Relaxed structures: Fe2RhAu

In Fe2RhAu, a fraction x of the Rh atoms was replaced by Ir. Every composition used one cell of 12 atoms with 3 of these sites, and the atoms and the lattice relaxed.

Fe2RhAu (C2/m), spin-polarized, relaxed in r2SCAN:
{"group": "C2/m", "cell": {"a": 5.487, "b": 5.491, "c": 3.728, "beta": 90.05}, "sites": [["Au", "2b", 0, 0.5, 0], ["Fe", "4f", 0.25, 0.25, 0.5], ["Rh", "2a", 0, 0, 0]]}

Fe2RhAu (C2/m), spin-polarized, relaxed in PBEsol:
{"group": "C2/m", "cell": {"a": 5.389, "b": 5.391, "c": 3.72, "beta": 90.03}, "sites": [["Au", "2b", 0, 0.5, 0], ["Fe", "4f", 0.25, 0.25, 0.5], ["Rh", "2a", 0, 0, 0]]}

Fe2RhAu (C2/m), spin-polarized, relaxed in HSE06:
{"group": "C2/m", "cell": {"a": 5.53, "b": 5.527, "c": 3.747, "beta": 90.09}, "sites": [["Au", "2b", 0, 0.5, 0], ["Fe", "4f", 0.25, 0.25, 0.5], ["Rh", "2a", 0, 0, 0]]}

Fe6IrRh2Au3 (C2/m), spin-polarized, relaxed in PBEsol:
{"group": "C2/m", "cell": {"a": 9.182, "b": 5.4, "c": 6.553, "beta": 91.48}, "sites": [["Au", "2b", 0, 0.5, 0], ["Au", "4i", 0.1664, 0, 0.6652], ["Fe", "4e", 0.25, 0.25, 0], ["Fe", "8j", 0.0856, 0.2468, 0.33], ["Ir", "2a", 0, 0, 0], ["Rh", "4i", 0.1631, 0.5, 0.6627]]}

Fe6IrRh2Au3 (C2/m), spin-polarized, relaxed in HSE06:
{"group": "C2/m", "cell": {"a": 9.176, "b": 5.673, "c": 6.704, "beta": 94.52}, "sites": [["Au", "2b", 0, 0.5, 0], ["Au", "4i", 0.1527, 0, 0.6577], ["Fe", "4e", 0.25, 0.25, 0], ["Fe", "8j", 0.0974, 0.2465, 0.3181], ["Ir", "2a", 0, 0, 0], ["Rh", "4i", 0.1495, 0.5, 0.6455]]}

Fe6Ir2RhAu3 (C2/m), spin-polarized, relaxed in PBEsol:
{"group": "C2/m", "cell": {"a": 9.182, "b": 5.406, "c": 6.554, "beta": 91.55}, "sites": [["Au", "2b", 0, 0.5, 0], ["Au", "4i", 0.1664, 0, 0.6679], ["Fe", "4e", 0.25, 0.25, 0], ["Fe", "8j", 0.0822, 0.2523, 0.3357], ["Ir", "4i", 0.169, 0.5, 0.6697], ["Rh", "2a", 0, 0, 0]]}

Fe6Ir2RhAu3 (C2/m), spin-polarized, relaxed in HSE06:
{"group": "C2/m", "cell": {"a": 9.185, "b": 5.699, "c": 6.674, "beta": 95.06}, "sites": [["Au", "2b", 0, 0.5, 0], ["Au", "4i", 0.1778, 0, 0.6732], ["Fe", "4e", 0.25, 0.25, 0], ["Fe", "8j", 0.0708, 0.2539, 0.3497], ["Ir", "4i", 0.1782, 0.5, 0.6775], ["Rh", "2a", 0, 0, 0]]}

Fe2IrAu (C2/m), spin-polarized, relaxed in r2SCAN:
{"group": "C2/m", "cell": {"a": 5.521, "b": 5.524, "c": 3.71, "beta": 90.04}, "sites": [["Au", "2b", 0, 0.5, 0], ["Fe", "4f", 0.25, 0.25, 0.5], ["Ir", "2a", 0, 0, 0]]}

Fe2IrAu (C2/m), spin-polarized, relaxed in PBEsol:
{"group": "C2/m", "cell": {"a": 5.408, "b": 5.412, "c": 3.709, "beta": 90.02}, "sites": [["Au", "2b", 0, 0.5, 0], ["Fe", "4f", 0.25, 0.25, 0.5], ["Ir", "2a", 0, 0, 0]]}
